Crystal record: Hf2ZrWNi2Si6 (Cm)

Hf2ZrWNi2Si6 was derived from HfTiNiSi3 (Amm2; itself made from TiSi2 by substitution) by replacing 50% of the Ti by W in an ordered pattern, then replacing Ti by Zr.

How was it computed?
r2SCAN: meta-GGA DFT (VASP), gave the structure
PBEsol: plane-wave DFT (VASP), relaxed for itself
SevenNet-0: machine-learned potential, relaxed for itself

Computing times, on virtual CPUs of a shared Intel Xeon server
Method | k-points | One run
r2SCAN (VASP) | 6×6×5 | not given
r2SCAN (GPAW) | 6×6×5 | 11 min on 8 CPUs
PBEsol (VASP) | 6×6×5 | not given
MS0 (VASP) | 6×6×5 | not given
SevenNet-0 | n/a | under 1 s on 1 CPU
One run is the wall time to compute the 12-atom cell from scratch, at fixed geometry with those k-points, plus any analysis of its bands, orbitals and charges, which differs between methods.

The properties listed below are for a state with no moment on Ni. The density of states is a broadened average over interpolated bands, and can be 20% or more from the value at the Fermi level itself. A review of the runs doubts the density of states, as the average over energy may be far from the value at the Fermi level itself, and can even change the other way.

Where are the atoms?
The crystal is monoclinic (Cm). Its primitive cell in extended XYZ format, in Å:
12
Lattice="3.6367 3.7118 0.0008 -3.6367 3.7118 0.0008 0 -1.8546 6.8208" pbc="T T T"
Si -1.818 3.635 6.273
Si 1.818 3.787 6.254
Si -1.818 1.881 3.312
Si 1.818 1.828 3.299
Si 0.032 0.003 3.286
Si -0.032 3.715 3.286
W -1.818 3.707 1.415
Zr 1.818 3.715 1.289
Ni 0.004 5.571 0.825
Ni -0.004 1.859 0.824
Hf -0.004 5.569 5.437
Hf 0.004 1.857 5.436

What is known of its stability?
At 0 K, SevenNet-0 finds it unstable, with imaginary vibration at the zone centre (down to 33i cm⁻¹).

What does the calculation predict?
Property | Method and value
Formation energy (eV/atom) | r2SCAN gives −0.403, PBEsol gives −0.498, SevenNet-0 gives −0.451
Volume per atom (Å³) | r2SCAN gives 15.35, PBEsol gives 15.08, SevenNet-0 gives 15.91
Density of states within 0.4 eV of E_F (states/eV per atom) | r2SCAN gives 0.52, PBEsol gives 0.55

It has no band gap in r2SCAN.